Relaxed structures: Ca2RhNi3Sb4

In Ca2RhNi3Sb4, one Ni atom in 9 (4-fold site) was replaced by Fe or Pd. All runs used one cell of 30 atoms, in which the atoms and the lattice relaxed.

Ca2RhNi3Sb4 (C222), relaxed in r2SCAN (doubtful: the k-mesh, or the interpolation on it, may be too coarse):
{"group": "C222", "cell": {"a": 6.27, "b": 6.334, "c": 10.127}, "sites": [["Ca", "4k", 0.25, 0.25, 0.7578], ["Ni", "2a", 0, 0, 0], ["Ni", "4k", 0.25, 0.25, 0.3772], ["Rh", "2b", 0, 0.5, 0], ["Sb", "2c", 0, 0.5, 0.5], ["Sb", "2d", 0, 0, 0.5], ["Sb", "4k", 0.25, 0.25, 0.1316]]}

Ca2RhNi3Sb4 (C222), relaxed in PBEsol (doubtful: the k-mesh, or the interpolation on it, may be too coarse):
{"group": "C222", "cell": {"a": 6.232, "b": 6.279, "c": 10.071}, "sites": [["Ca", "4k", 0.25, 0.25, 0.758], ["Ni", "2a", 0, 0, 0], ["Ni", "4k", 0.25, 0.25, 0.3763], ["Rh", "2b", 0, 0.5, 0], ["Sb", "2c", 0, 0.5, 0.5], ["Sb", "2d", 0, 0, 0.5], ["Sb", "4k", 0.25, 0.25, 0.1319]]}

Ca2RhNi3Sb4 (C222), relaxed in HSE03 (doubtful: the k-mesh, or the interpolation on it, may be too coarse):
{"group": "C222", "cell": {"a": 6.276, "b": 6.355, "c": 10.064}, "sites": [["Ca", "4k", 0.25, 0.25, 0.7584], ["Ni", "2a", 0, 0, 0], ["Ni", "4k", 0.25, 0.25, 0.3767], ["Rh", "2b", 0, 0.5, 0], ["Sb", "2c", 0, 0.5, 0.5], ["Sb", "2d", 0, 0, 0.5], ["Sb", "4k", 0.25, 0.25, 0.1282]]}

Ca2RhNi3Sb4 (C222), relaxed in HSE06 (doubtful: the k-mesh, or the interpolation on it, may be too coarse):
{"group": "C222", "cell": {"a": 6.266, "b": 6.347, "c": 10.06}, "sites": [["Ca", "4k", 0.25, 0.25, 0.7581], ["Ni", "2a", 0, 0, 0], ["Ni", "4k", 0.25, 0.25, 0.3767], ["Rh", "2b", 0, 0.5, 0], ["Sb", "2c", 0, 0.5, 0.5], ["Sb", "2d", 0, 0, 0.5], ["Sb", "4k", 0.25, 0.25, 0.128]]}

Fe substituting for Ni (4-fold site) in Ca2RhNi3Sb4 (C222), 1 in 9, spin-polarized, relaxed in r2SCAN (doubtful: the k-mesh, or the interpolation on it, may be too coarse):
{"group": "C222", "cell": {"a": 6.311, "b": 18.797, "c": 10.211}, "sites": [["Ca", "4k", 0.25, 0.25, 0.7585], ["Ca", "8l", 0.2496, 0.4166, 0.2454], ["Fe", "2a", 0, 0, 0], ["Ni", "4g", 0, 0.3319, 0], ["Ni", "4k", 0.25, 0.25, 0.3755], ["Ni", "8l", 0.2497, 0.4162, 0.621], ["Rh", "2b", 0, 0.5, 0], ["Rh", "4g", 0, 0.1661, 0], ["Sb", "2c", 0, 0.5, 0.5], ["Sb", "2d", 0, 0, 0.5], ["Sb", "4h", 0, 0.1671, 0.5], ["Sb", "4h", 0, 0.3328, 0.5], ["Sb", "4k", 0.25, 0.25, 0.1312], ["Sb", "8l", 0.245, 0.4154, 0.8649]]}

Fe substituting for Ni (4-fold site) in Ca2RhNi3Sb4 (C222), 1 in 9, spin-polarized, relaxed in PBEsol (doubtful: the k-mesh, or the interpolation on it, may be too coarse):
{"group": "C222", "cell": {"a": 6.275, "b": 18.62, "c": 10.126}, "sites": [["Ca", "4k", 0.25, 0.25, 0.7589], ["Ca", "8l", 0.2486, 0.4167, 0.244], ["Fe", "2a", 0, 0, 0], ["Ni", "4g", 0, 0.3326, 0], ["Ni", "4k", 0.25, 0.25, 0.3747], ["Ni", "8l", 0.2496, 0.4164, 0.6229], ["Rh", "2b", 0, 0.5, 0], ["Rh", "4g", 0, 0.1659, 0], ["Sb", "2c", 0, 0.5, 0.5], ["Sb", "2d", 0, 0, 0.5], ["Sb", "4h", 0, 0.1669, 0.5], ["Sb", "4h", 0, 0.333, 0.5], ["Sb", "4k", 0.25, 0.25, 0.1313], ["Sb", "8l", 0.2495, 0.4168, 0.8663]]}

Fe substituting for Ni (4-fold site) in Ca2RhNi3Sb4 (C222), 1 in 9, spin-polarized, relaxed in HSE03 (doubtful: the k-mesh, or the interpolation on it, may be too coarse):
{"group": "C222", "cell": {"a": 6.316, "b": 18.808, "c": 10.199}, "sites": [["Ca", "4k", 0.25, 0.25, 0.7602], ["Ca", "8l", 0.2479, 0.0835, 0.2451], ["Fe", "2a", 0, 0, 0], ["Ni", "4g", 0, 0.3308, 0], ["Ni", "4k", 0.25, 0.25, 0.3736], ["Ni", "8l", 0.2495, 0.4162, 0.62], ["Rh", "2b", 0, 0.5, 0], ["Rh", "4g", 0, 0.1641, 0], ["Sb", "2c", 0, 0.5, 0.5], ["Sb", "2d", 0, 0, 0.5], ["Sb", "4h", 0, 0.1674, 0.5], ["Sb", "4h", 0, 0.3322, 0.5], ["Sb", "4k", 0.25, 0.25, 0.1276], ["Sb", "8l", 0.2377, 0.414, 0.8649]]}

Fe substituting for Ni (4-fold site) in Ca2RhNi3Sb4 (C222), 1 in 9, spin-polarized, relaxed in HSE06 (doubtful: the k-mesh, or the interpolation on it, may be too coarse):
{"group": "C222", "cell": {"a": 6.306, "b": 18.782, "c": 10.196}, "sites": [["Ca", "4k", 0.25, 0.25, 0.7602], ["Ca", "8l", 0.248, 0.0834, 0.2455], ["Fe", "2a", 0, 0, 0], ["Ni", "4g", 0, 0.331, 0], ["Ni", "4k", 0.25, 0.25, 0.3733], ["Ni", "8l", 0.2495, 0.4161, 0.6197], ["Rh", "2b", 0, 0.5, 0], ["Rh", "4g", 0, 0.164, 0], ["Sb", "2c", 0, 0.5, 0.5], ["Sb", "2d", 0, 0, 0.5], ["Sb", "4h", 0, 0.1676, 0.5], ["Sb", "4h", 0, 0.332, 0.5], ["Sb", "4k", 0.25, 0.25, 0.1272], ["Sb", "8l", 0.2376, 0.414, 0.8647]]}

Pd substituting for Ni (4-fold site) in Ca2RhNi3Sb4 (C222), 1 in 9, relaxed in r2SCAN (doubtful: the k-mesh, or the interpolation on it, may be too coarse):
{"group": "C222", "cell": {"a": 6.351, "b": 18.908, "c": 10.126}, "sites": [["Ca", "4k", 0.25, 0.25, 0.7556], ["Ca", "8l", 0.2442, 0.0833, 0.2427], ["Ni", "4g", 0, 0.328, 0], ["Ni", "4k", 0.25, 0.25, 0.3783], ["Ni", "8l", 0.2498, 0.0834, 0.6216], ["Pd", "2a", 0, 0, 0], ["Rh", "2b", 0, 0.5, 0], ["Rh", "4g", 0, 0.1646, 0], ["Sb", "2c", 0, 0.5, 0.5], ["Sb", "2d", 0, 0, 0.5], ["Sb", "4h", 0, 0.1668, 0.5], ["Sb", "4h", 0, 0.3333, 0.5], ["Sb", "4k", 0.25, 0.25, 0.1324], ["Sb", "8l", 0.234, 0.4124, 0.8664]]}

Pd substituting for Ni (4-fold site) in Ca2RhNi3Sb4 (C222), 1 in 9, relaxed in PBEsol (doubtful: the k-mesh, or the interpolation on it, may be too coarse):
{"group": "C222", "cell": {"a": 6.296, "b": 18.778, "c": 10.075}, "sites": [["Ca", "4k", 0.25, 0.25, 0.7559], ["Ca", "8l", 0.2443, 0.0833, 0.2427], ["Ni", "4g", 0, 0.3281, 0], ["Ni", "4k", 0.25, 0.25, 0.3773], ["Ni", "8l", 0.2497, 0.0834, 0.6225], ["Pd", "2a", 0, 0, 0], ["Rh", "2b", 0, 0.5, 0], ["Rh", "4g", 0, 0.1647, 0], ["Sb", "2c", 0, 0.5, 0.5], ["Sb", "2d", 0, 0, 0.5], ["Sb", "4h", 0, 0.1668, 0.5], ["Sb", "4h", 0, 0.3333, 0.5], ["Sb", "4k", 0.25, 0.25, 0.1328], ["Sb", "8l", 0.2341, 0.4124, 0.866]]}

Pd substituting for Ni (4-fold site) in Ca2RhNi3Sb4 (C222), 1 in 9, relaxed in HSE03 (doubtful: the k-mesh, or the interpolation on it, may be too coarse):
{"group": "C222", "cell": {"a": 6.372, "b": 18.894, "c": 10.078}, "sites": [["Ca", "4k", 0.25, 0.25, 0.7568], ["Ca", "8l", 0.2449, 0.0835, 0.2424], ["Ni", "4g", 0, 0.3282, 0], ["Ni", "4k", 0.25, 0.25, 0.3773], ["Ni", "8l", 0.2497, 0.0835, 0.6217], ["Pd", "2a", 0, 0, 0], ["Rh", "2b", 0, 0.5, 0], ["Rh", "4g", 0, 0.164, 0], ["Sb", "2c", 0, 0.5, 0.5], ["Sb", "2d", 0, 0, 0.5], ["Sb", "4h", 0, 0.1669, 0.5], ["Sb", "4h", 0, 0.3332, 0.5], ["Sb", "4k", 0.25, 0.25, 0.1288], ["Sb", "8l", 0.2339, 0.4126, 0.8689]]}

Pd substituting for Ni (4-fold site) in Ca2RhNi3Sb4 (C222), 1 in 9, relaxed in HSE06 (doubtful: the k-mesh, or the interpolation on it, may be too coarse):
{"group": "C222", "cell": {"a": 6.365, "b": 18.861, "c": 10.073}, "sites": [["Ca", "4k", 0.25, 0.25, 0.7566], ["Ca", "8l", 0.245, 0.0835, 0.2427], ["Ni", "4g", 0, 0.3281, 0], ["Ni", "4k", 0.25, 0.25, 0.3773], ["Ni", "8l", 0.2496, 0.0835, 0.6217], ["Pd", "2a", 0, 0, 0], ["Rh", "2b", 0, 0.5, 0], ["Rh", "4g", 0, 0.1638, 0], ["Sb", "2c", 0, 0.5, 0.5], ["Sb", "2d", 0, 0, 0.5], ["Sb", "4h", 0, 0.167, 0.5], ["Sb", "4h", 0, 0.3332, 0.5], ["Sb", "4k", 0.25, 0.25, 0.1287], ["Sb", "8l", 0.2336, 0.4126, 0.869]]}
